Relaxed structures: CoNiSi4

In CoNiSi4, one Ni atom in 4 was replaced by Cu, Pt or Au. All runs used one cell of 24 atoms, in which the atoms and the lattice relaxed.

Cu substituting for Ni in CoNiSi4 (R-3m), 1 in 4, relaxed in PBEsol (VASP):
{"group": "R-3m", "cell": {"a": 7.566, "c": 18.574}, "sites": [["Co", "3a", 0, 0, 0], ["Co", "9e", 0, 0.5, 0], ["Cu", "3b", 0, 0, 0.5], ["Ni", "9d", 0, 0.5, 0.5], ["Si", "6c", 0, 0, 0.1224], ["Si", "6c", 0, 0, 0.3707], ["Si", "18h", 0.0015, 0.5008, 0.6271], ["Si", "18h", 0.0064, 0.5032, 0.8779]]}

Pt substituting for Ni in CoNiSi4 (R-3m), 1 in 4, relaxed in PBEsol (VASP):
{"group": "R-3m", "cell": {"a": 7.609, "c": 18.7}, "sites": [["Co", "3b", 0, 0, 0.5], ["Co", "9d", 0, 0.5, 0.5], ["Ni", "9e", 0, 0.5, 0], ["Pt", "3a", 0, 0, 0], ["Si", "6c", 0, 0, 0.1313], ["Si", "6c", 0, 0, 0.3774], ["Si", "18h", 0.0011, 0.5006, 0.1271], ["Si", "18h", 0.0133, 0.5067, 0.3788]]}

Au substituting for Ni in CoNiSi4 (R-3m), 1 in 4, relaxed in PBEsol (VASP):
{"group": "R-3m", "cell": {"a": 7.634, "c": 18.791}, "sites": [["Au", "3b", 0, 0, 0.5], ["Co", "3a", 0, 0, 0], ["Co", "9e", 0, 0.5, 0], ["Ni", "9d", 0, 0.5, 0.5], ["Si", "6c", 0, 0, 0.1219], ["Si", "6c", 0, 0, 0.3665], ["Si", "18h", 0.0029, 0.5015, 0.6274], ["Si", "18h", 0.0195, 0.5097, 0.8797]]}
